Relaxed structures from a DFT study of W on Pb's site in Pb2ZrTiO6 (R3m)

They can include metastable forms and reference structures, such as a clean host or a free molecule. Learned potentials proposed many of the starting structures, and made any amorphous part.

A periodic cell (36 O, 12 Pb, 6 Ti and 6 Zr atoms), relaxed in DD-RSH-CAM:
60
Lattice="5.7339 -6.621 -4.7477 -2.867 8.2762 -4.7477 5.7339 6.621 4.7477" pbc="T T T"
O 4.207 2.406 -7.637
Ti 2.913 1.697 -6.237
O 5.737 -1.665 -5.344
O 4.293 0.848 -5.33
O 2.845 3.297 -5.324
O 1.432 5.811 -5.344
O 4.306 5.802 -5.336
O 7.151 5.799 -5.342
Pb 0.068 3.29 -4.754
Pb 2.925 -1.649 -4.737
Pb 5.769 3.339 -4.736
Pb 8.576 8.286 -4.732
Zr 5.768 0.028 -3.878
Zr 2.898 4.989 -3.872
Zr 8.651 4.957 -3.88
O 4.263 -0.907 -2.905
O 7.236 -0.917 -2.897
O 5.725 1.763 -2.896
O 1.351 4.082 -2.904
O 4.361 4.069 -2.898
O 7.072 4.118 -2.904
O 2.813 6.73 -2.882
O 8.529 6.699 -2.897
O 1.476 9.046 -2.904
O 7.224 9.029 -2.905
O 4.186 9.076 -2.893
Pb 5.723 -3.164 -2.414
Pb 2.93 1.729 -2.409
Pb 8.75 1.668 -2.417
Pb 5.935 6.613 -2.435
Pb 0.107 6.717 -2.415
Ti 2.858 -1.63 -1.492
Ti 8.619 -1.646 -1.5
Ti 0.033 3.346 -1.504
Ti 5.774 3.312 -1.502
Ti 2.929 8.265 -1.497
O 2.879 0 -0.597
O 8.616 -0.006 -0.603
O 1.441 2.499 -0.604
O 4.317 2.492 -0.596
O 7.157 2.494 -0.59
O 10.053 2.474 -0.592
O 5.748 4.967 -0.603
O 1.438 7.454 -0.597
O 4.277 7.475 -0.566
O 7.175 7.457 -0.593
O 2.844 9.938 -0.605
O 4.317 12.419 -0.585
Pb 5.716 0.044 0.008
Pb 2.91 4.979 0.006
Zr 2.849 1.672 0.87
Zr 8.6 1.664 0.872
Zr 5.777 6.607 0.869
O 8.611 3.403 1.848
O 4.22 5.756 1.848
O 5.724 8.363 1.84
O 2.884 3.415 1.851
O 7.274 5.732 1.86
O 4.378 10.671 1.86
Pb 5.739 3.28 2.35

A periodic cell (36 O, 11 Pb, 6 Ti, 1 W and 6 Zr atoms, charge +1, net moment 1 μB), relaxed in HSE06:
60
Lattice="5.7339 -6.621 -4.7477 -2.867 8.2762 -4.7477 5.7339 6.621 4.7477" pbc="T T T"
O 4.222 2.377 -7.634
Pb 2.705 4.784 -7.242
Ti 2.876 1.614 -6.225
O 2.813 3.349 -5.391
O 7.293 5.931 -5.376
O 5.506 -1.684 -5.261
O 4.321 0.919 -5.34
O 1.53 5.958 -5.292
O -1.279 5.899 -5.223
O 4.495 5.667 -5.119
Pb 2.987 -1.733 -4.911
Pb 5.688 3.271 -4.941
Pb 2.896 8.012 -4.696
Zr 5.931 -0.138 -3.975
Zr 2.762 4.804 -3.855
Zr 8.492 4.992 -3.879
O 6.842 4.262 -2.975
O 3.129 -3.095 -2.877
O 4.199 -0.351 -2.858
O 5.854 1.693 -2.936
O 1.159 4.192 -2.855
O 1.445 8.836 -2.934
O 7.258 9.147 -2.9
O 7.233 -1.005 -2.764
O 3.982 3.401 -2.842
O 3.04 6.54 -2.827
O 8.533 6.723 -2.837
O 4.202 9.085 -2.815
Pb 8.86 1.602 -2.479
Pb -0.036 6.703 -2.505
Pb 5.723 6.657 -2.441
W 4.034 1.52 -2.091
Ti 5.817 3.253 -1.555
Ti 8.532 -1.701 -1.454
Ti 2.822 -1.636 -1.538
Ti 0.076 3.25 -1.468
Ti 2.889 8.315 -1.49
O 3.018 0.277 -0.806
O 10.018 2.46 -0.567
O 5.531 5.06 -0.635
O 1.463 7.374 -0.6
O 7.169 7.471 -0.553
O 2.724 9.958 -0.615
O 8.624 -0.016 -0.509
O 7.218 2.613 -0.513
O 4.258 7.574 -0.492
O 4.289 2.538 -0.404
O 1.353 2.588 -0.428
Pb 3.155 4.997 -0.102
Pb 11.312 0.007 -0.038
Pb 5.571 9.898 0.023
Zr 2.814 1.65 0.883
Zr 8.533 1.663 0.856
Zr 5.865 6.622 0.883
O 4.237 5.789 1.821
O 4.169 10.615 1.845
O 7.224 5.608 1.894
O 5.65 8.371 1.916
O 3.047 3.32 2.008
Pb 5.557 3.407 2.24

A periodic cell (36 O, 11 Pb, 6 Ti, 1 W and 6 Zr atoms, net moment 2 μB), relaxed in HSE06:
60
Lattice="5.7339 -6.621 -4.7477 -2.867 8.2762 -4.7477 5.7339 6.621 4.7477" pbc="T T T"
O 4.227 2.372 -7.638
Pb 2.707 4.797 -7.217
Ti 2.88 1.615 -6.244
O 4.327 0.874 -5.395
O 2.833 3.342 -5.388
O 7.282 5.92 -5.373
O 5.541 -1.679 -5.286
O 1.513 5.93 -5.298
O 4.468 5.698 -5.122
Pb 5.668 3.241 -4.876
Pb 3.006 -1.61 -4.826
Pb 2.921 8.003 -4.7
Zr 5.934 -0.127 -3.966
Zr 8.504 4.994 -3.882
Zr 2.811 4.774 -3.82
O 5.866 1.701 -2.991
O 6.875 4.265 -2.968
O 1.461 8.862 -2.953
O 3.102 -3.119 -2.868
O 4.175 -0.471 -2.926
O 8.52 6.738 -2.863
O 7.263 9.154 -2.902
O 4.086 3.484 -2.841
O 1.196 4.15 -2.847
O 3.021 6.544 -2.827
O 4.207 9.069 -2.83
O 7.226 -0.984 -2.749
Pb 8.831 1.628 -2.453
Pb -0.006 6.721 -2.505
Pb 5.748 6.668 -2.433
W 4.044 1.441 -2.059
Ti 5.809 3.273 -1.556
Ti 2.827 -1.659 -1.517
Ti 8.528 -1.705 -1.459
Ti 0.066 3.258 -1.458
Ti 2.895 8.325 -1.488
O 2.988 0.209 -0.786
O 10.007 2.459 -0.576
O 5.528 5.092 -0.64
O 1.447 7.396 -0.628
O 7.178 7.46 -0.56
O 2.746 9.961 -0.617
O 8.639 -0.007 -0.516
O 7.189 2.571 -0.516
O 4.269 7.595 -0.5
O 4.426 12.487 -0.492
O 1.301 2.567 -0.386
O 4.197 2.662 -0.4
Pb 3.164 4.933 -0.128
Pb 11.331 0.035 -0.037
Pb 5.58 9.908 0.041
Zr 8.524 1.687 0.849
Zr 2.828 1.666 0.871
Zr 5.842 6.62 0.885
O 4.241 5.752 1.82
O 4.197 10.623 1.832
O 7.207 5.599 1.885
O 5.635 8.366 1.918
O 3.001 3.326 2.023
Pb 5.537 3.425 2.241

A periodic cell (36 O, 11 Pb, 6 Ti, 1 W and 6 Zr atoms, charge -4), relaxed in HSE06:
60
Lattice="5.7339 -6.621 -4.7477 -2.867 8.2762 -4.7477 5.7339 6.621 4.7477" pbc="T T T"
O 4.235 2.558 -7.636
Ti 2.835 1.614 -6.229
O 4.346 0.897 -5.418
O 7.215 5.786 -5.356
O 5.567 -1.625 -5.322
O 2.984 3.326 -5.316
O 1.402 5.791 -5.258
O 4.406 5.769 -5.328
Pb 5.577 3.306 -4.896
Zr 2.776 4.959 -3.889
Zr 8.526 4.998 -3.865
Zr 5.783 -0.038 -3.828
O 3.978 -0.754 -3.072
O 5.496 1.869 -3.063
O 4.446 4.269 -2.963
O 8.656 6.771 -2.88
O 7.302 9.142 -2.856
O 7.254 -0.89 -2.837
O 1.316 4.087 -2.81
O 7.097 4.146 -2.799
O 2.94 6.585 -2.691
O 1.5 9.006 -2.748
Pb 6.056 -3.545 -2.58
Pb 8.885 1.664 -2.494
Pb 5.46 6.379 -2.489
O 4.321 9.185 -2.531
Pb 0.042 6.685 -2.34
W 4.055 0.935 -1.801
Ti 2.962 -1.609 -1.6
Ti 5.714 3.212 -1.568
Ti 8.67 -1.679 -1.543
Ti 0.077 3.3 -1.513
Ti 2.877 8.337 -1.44
O 3.99 2.728 -0.695
O 8.783 -0.003 -0.626
O 2.53 0.078 -0.613
O 9.891 2.594 -0.58
O 5.572 5.045 -0.56
O 4.313 12.213 -0.574
O 7.062 2.443 -0.472
O 1.406 7.416 -0.52
O 7.239 7.486 -0.479
O 1.186 2.556 -0.355
O 4.251 7.467 -0.44
O 2.811 9.842 -0.398
Pb 5.942 -0.043 -0.254
Pb 8.707 4.737 -0.188
Pb 5.549 10.151 -0.158
Pb 3.026 4.974 -0.092
Pb 0.113 0.093 -0.047
Zr 3.048 1.593 0.787
Zr 5.817 6.662 0.842
Zr 8.565 1.558 0.896
O 8.609 3.383 1.785
O 4.224 5.713 1.822
O 4.324 10.692 1.835
O 2.825 3.386 1.857
O 7.058 5.559 1.937
O 5.57 8.308 2.03
Pb 5.928 3.498 2.258

A periodic cell (36 O, 11 Pb, 6 Ti, 1 W and 6 Zr atoms, charge +4), relaxed in HSE06:
60
Lattice="5.7339 -6.621 -4.7477 -2.867 8.2762 -4.7477 5.7339 6.621 4.7477" pbc="T T T"
O 4.222 2.522 -7.406
Pb 2.872 4.891 -7.115
Ti 2.837 1.55 -6.207
O 4.316 0.796 -5.296
O 2.767 3.341 -5.271
O 4.313 5.804 -5.313
O 5.774 -1.631 -5.218
O 1.407 5.79 -5.214
O 7.156 5.874 -5.199
Pb 5.646 3.173 -4.866
Pb 0.294 3.254 -4.853
Pb 2.979 -1.641 -4.825
Pb 8.284 8.124 -4.752
Pb 2.962 8.15 -4.732
Zr 5.619 0.069 -3.76
Zr 2.955 4.852 -3.74
O 7.284 -0.744 -2.858
O 3.232 1.841 -2.936
O 5.983 1.868 -2.884
O 2.944 6.736 -2.863
O 8.623 6.767 -2.866
O 1.552 9.137 -2.902
O 4.256 -0.976 -2.793
O 0.315 1.7 -2.753
O 1.351 4.226 -2.757
O 4.61 4.239 -2.798
O 4.233 9.096 -2.795
O 7.21 9.071 -2.832
O 1.575 -0.541 -2.737
O 7.317 4.267 -2.64
Pb 5.682 6.7 -2.589
Pb 8.518 1.405 -2.507
Pb 2.915 11.421 -2.491
Pb 0.153 6.584 -2.426
W 1.991 1.166 -2.012
Ti 6.073 3.467 -1.699
Ti 2.969 -1.818 -1.489
Ti 8.618 -1.731 -1.482
Ti -0.134 3.47 -1.505
Ti 2.883 8.302 -1.453
O 2.872 0.189 -0.619
O 1.61 2.421 -0.622
O 7.137 7.437 -0.566
O 1.456 7.462 -0.577
O 8.615 -0.013 -0.479
O 7.082 2.456 -0.477
O 10.084 2.59 -0.474
O 4.276 7.489 -0.475
O 2.811 9.97 -0.535
O 4.328 12.497 -0.536
O 5.723 4.832 -0.374
Pb 2.671 5.07 -0.03
Zr 5.612 6.488 0.727
Zr 3.012 11.611 0.81
Zr 8.576 1.682 0.856
Zr 2.753 1.606 1.068
O 2.914 3.449 1.861
O 8.489 3.454 1.949
O 4.224 5.851 1.978
O 4.44 10.735 1.964

A periodic cell (36 O, 11 Pb, 6 Ti, 1 W and 6 Zr atoms, charge +1, net moment 1 μB), relaxed in DD-RSH-CAM:
60
Lattice="5.7339 -6.621 -4.7477 -2.867 8.2762 -4.7477 5.7339 6.621 4.7477" pbc="T T T"
O 4.227 2.386 -7.631
Pb 2.693 4.774 -7.217
Ti 2.87 1.617 -6.234
O 4.314 0.917 -5.361
O 2.811 3.347 -5.4
O 7.283 5.921 -5.383
O 5.537 -1.677 -5.263
O 1.515 5.933 -5.298
O 4.485 5.677 -5.153
Pb 3.017 -1.75 -4.877
Pb 5.686 3.266 -4.897
Pb 2.878 7.99 -4.675
Zr 5.952 -0.143 -3.965
Zr 8.496 4.998 -3.885
Zr 2.758 4.795 -3.845
O 6.853 4.273 -2.997
O 3.117 -3.103 -2.871
O 4.196 -0.378 -2.879
O 5.783 1.646 -2.883
O 3.981 3.404 -2.858
O 1.162 4.174 -2.855
O 8.534 6.739 -2.855
O 1.442 8.851 -2.931
O 7.263 9.154 -2.906
O 7.26 -0.989 -2.768
O 3.013 6.545 -2.835
O 4.197 9.071 -2.824
Pb -0.036 6.705 -2.479
Pb 8.873 1.604 -2.435
Pb 5.726 6.683 -2.41
W 3.946 1.477 -2.142
Ti 2.814 -1.659 -1.544
Ti 8.536 -1.702 -1.461
Ti 0.09 3.253 -1.462
Ti 5.867 3.306 -1.538
Ti 2.881 8.323 -1.489
O 3 0.252 -0.812
O 10.031 2.478 -0.572
O 5.531 5.099 -0.621
O 1.441 7.413 -0.583
O 7.163 7.48 -0.564
O 2.729 9.964 -0.628
O 8.647 -0.007 -0.518
O 4.287 2.447 -0.466
O 7.261 2.63 -0.503
O 4.248 7.583 -0.507
O 4.434 12.511 -0.503
O 1.364 2.575 -0.442
Pb 3.184 5.004 -0.089
Pb 11.316 0.006 -0.021
Pb 5.557 9.903 0.046
Zr 2.817 1.651 0.882
Zr 8.525 1.66 0.862
Zr 5.88 6.628 0.896
O 4.257 5.787 1.82
O 4.182 10.638 1.835
O 7.242 5.618 1.888
O 5.644 8.385 1.915
O 3.064 3.339 1.972
Pb 5.538 3.404 2.274

A periodic cell (36 O, 11 Pb, 6 Ti, 1 W and 6 Zr atoms, charge -4), relaxed in DD-RSH-CAM:
60
Lattice="5.7339 -6.621 -4.7477 -2.867 8.2762 -4.7477 5.7339 6.621 4.7477" pbc="T T T"
O 4.229 2.56 -7.651
Ti 2.826 1.609 -6.225
O 4.334 0.904 -5.418
O 7.204 5.797 -5.351
O 5.598 -1.622 -5.33
O 2.97 3.313 -5.336
O 1.347 5.735 -5.26
O 4.407 5.753 -5.349
Pb 5.57 3.315 -4.882
Zr 2.773 4.964 -3.879
Zr 8.512 4.984 -3.858
Zr 5.786 -0.039 -3.832
O 3.985 -0.77 -3.057
O 5.509 1.88 -3.054
O 4.421 4.247 -2.971
O 7.264 -0.889 -2.853
O 8.634 6.77 -2.886
O 7.296 9.135 -2.871
O 1.301 4.083 -2.826
O 7.057 4.144 -2.81
O 2.914 6.573 -2.691
O 1.489 9.007 -2.748
Pb 6.079 -3.562 -2.582
Pb 8.93 1.655 -2.483
Pb 5.468 6.326 -2.466
O 4.315 9.188 -2.522
Pb 0.048 6.7 -2.313
W 4.083 0.927 -1.795
Ti 3.015 -1.548 -1.58
Ti 5.701 3.138 -1.555
Ti 8.67 -1.681 -1.547
Ti 0.082 3.312 -1.509
Ti 2.882 8.344 -1.443
O 4.022 2.736 -0.696
O 8.792 0.001 -0.638
O 2.537 0.069 -0.624
O 9.901 2.601 -0.577
O 5.569 5.021 -0.574
O 4.311 12.248 -0.574
O 7.092 2.545 -0.473
O 1.4 7.43 -0.523
O 7.225 7.479 -0.495
O 1.195 2.564 -0.371
O 4.228 7.444 -0.446
O 2.805 9.852 -0.409
Pb 5.943 -0.044 -0.258
Pb 8.658 4.69 -0.166
Pb 5.571 10.234 -0.158
Pb 3.035 4.99 -0.081
Pb 0.107 0.077 -0.019
Zr 3.051 1.596 0.782
Zr 5.823 6.671 0.842
Zr 8.553 1.545 0.906
O 8.602 3.381 1.796
O 4.233 5.709 1.818
O 4.312 10.696 1.831
O 2.833 3.388 1.855
O 7.081 5.57 1.914
O 5.563 8.302 2.032
Pb 5.957 3.522 2.279

A periodic cell (36 O, 11 Pb, 6 Ti, 1 W and 6 Zr atoms, charge +2, atomic moments summing to 1.8 μB), relaxed in r2SCAN:
60
Lattice="5.7339 -6.621 -4.7477 -2.867 8.2762 -4.7477 5.7339 6.621 4.7477" pbc="T T T"
O 4.232 2.355 -7.606
Ti 2.885 1.687 -6.265
O 2.688 3.34 -5.424
O 5.618 -1.643 -5.327
O 4.296 0.865 -5.253
O 7.24 5.895 -5.277
Pb 0.029 3.665 -5.153
O 4.4 5.715 -5.194
O 1.385 5.859 -5.178
Pb 5.836 3.165 -4.838
Zr 5.716 -0.016 -3.865
Zr 8.613 4.927 -3.882
Zr 2.883 4.997 -3.935
O 4.245 -0.996 -2.858
O 5.968 1.713 -2.858
O 4.006 3.541 -2.865
O 6.916 4.2 -2.884
O 1.454 8.915 -2.939
O 7.194 8.916 -2.888
O 7.288 -0.877 -2.85
O 2.945 6.634 -2.773
O 8.615 6.63 -2.831
O 4.189 9.052 -2.834
O 3.034 -3.382 -2.679
O 1.497 3.968 -2.735
Pb 5.51 -3.253 -2.556
O 0.72 1.608 -2.629
Pb 8.455 1.43 -2.512
Pb 5.908 6.645 -2.505
Pb 0.065 6.759 -2.459
W 2.577 2.351 -2.056
Ti 2.809 -1.464 -1.595
Ti 8.596 -1.725 -1.469
Ti 5.74 3.291 -1.511
Ti -0.129 3.39 -1.516
Ti 2.951 8.271 -1.482
O 2.691 0.276 -0.885
O 4.161 2.398 -0.687
O 8.536 -0.01 -0.563
O 5.574 4.927 -0.599
O 7.243 7.276 -0.598
O 1.428 7.445 -0.557
O 2.736 9.937 -0.585
O 10.086 2.424 -0.53
O 7.082 2.525 -0.477
O 4.345 12.419 -0.542
O 1.474 2.689 -0.432
O 4.315 7.561 -0.404
Pb 8.586 5.108 -0.198
Pb 5.745 0.004 -0.023
Pb 2.997 5.1 -0.025
Zr 8.584 1.641 0.84
Zr 2.837 1.682 0.926
Zr 5.838 6.737 0.894
O 7.236 5.467 1.77
O 4.418 10.558 1.838
O 3.035 3.414 1.935
O 4.296 5.872 1.923
Pb 5.725 3.438 2.248
Pb 5.662 6.579 4.651

A periodic cell (36 O, 11 Pb, 6 Ti, 1 W and 6 Zr atoms, charge +4), relaxed in DD-RSH-CAM:
60
Lattice="5.7339 -6.621 -4.7477 -2.867 8.2762 -4.7477 5.7339 6.621 4.7477" pbc="T T T"
O 4.128 2.472 -7.441
Pb 2.905 4.985 -7.074
Ti 2.907 1.608 -6.132
O 4.235 0.729 -5.262
O 2.746 3.324 -5.267
O 1.369 5.765 -5.254
O 4.283 5.815 -5.283
O 7.152 5.814 -5.281
O 5.828 -1.659 -5.227
Pb 6.015 3.253 -4.856
Pb 2.946 -1.491 -4.821
Pb 0.34 3.329 -4.804
Pb 2.951 8.115 -4.708
Pb 8.279 8.228 -4.679
Zr 5.635 0.089 -3.778
Zr 3.057 4.813 -3.714
O 7.277 -0.774 -2.859
O 3.208 1.821 -2.93
O 6.009 1.845 -2.897
O 2.808 6.693 -2.867
O 8.519 6.752 -2.865
O 7.11 9.028 -2.862
O 1.498 9.096 -2.882
O 4.256 -0.979 -2.814
O 1.575 -0.541 -2.766
O 1.352 4.214 -2.812
O 7.242 4.194 -2.814
O 4.205 9.029 -2.848
O 0.305 1.678 -2.742
O 4.555 4.154 -2.653
Pb 5.864 6.905 -2.558
Pb 8.462 1.467 -2.458
Pb 0.34 6.514 -2.472
W 1.978 1.153 -2.012
Ti 6.056 3.515 -1.702
Ti 2.958 -1.807 -1.518
Ti 8.612 -1.687 -1.467
Ti -0.146 3.451 -1.475
Ti 2.901 8.305 -1.472
O 2.834 0.162 -0.627
O 1.598 2.397 -0.623
O 7.146 2.425 -0.574
O 1.441 7.488 -0.576
O 7.127 7.456 -0.574
O 4.302 12.472 -0.569
O 8.631 -0.041 -0.504
O 10.112 2.544 -0.463
O 4.253 7.469 -0.502
O 2.764 9.951 -0.547
O 5.876 4.854 -0.376
Pb 2.674 5.019 0.026
Zr 5.584 6.512 0.716
Zr 8.52 1.764 0.854
Zr 3.051 11.668 0.859
Zr 2.714 1.559 1.096
O 2.827 3.397 1.872
O 8.457 3.472 1.935
O 4.229 5.739 1.932
O 4.425 10.733 1.997
Pb 5.692 3.285 2.341
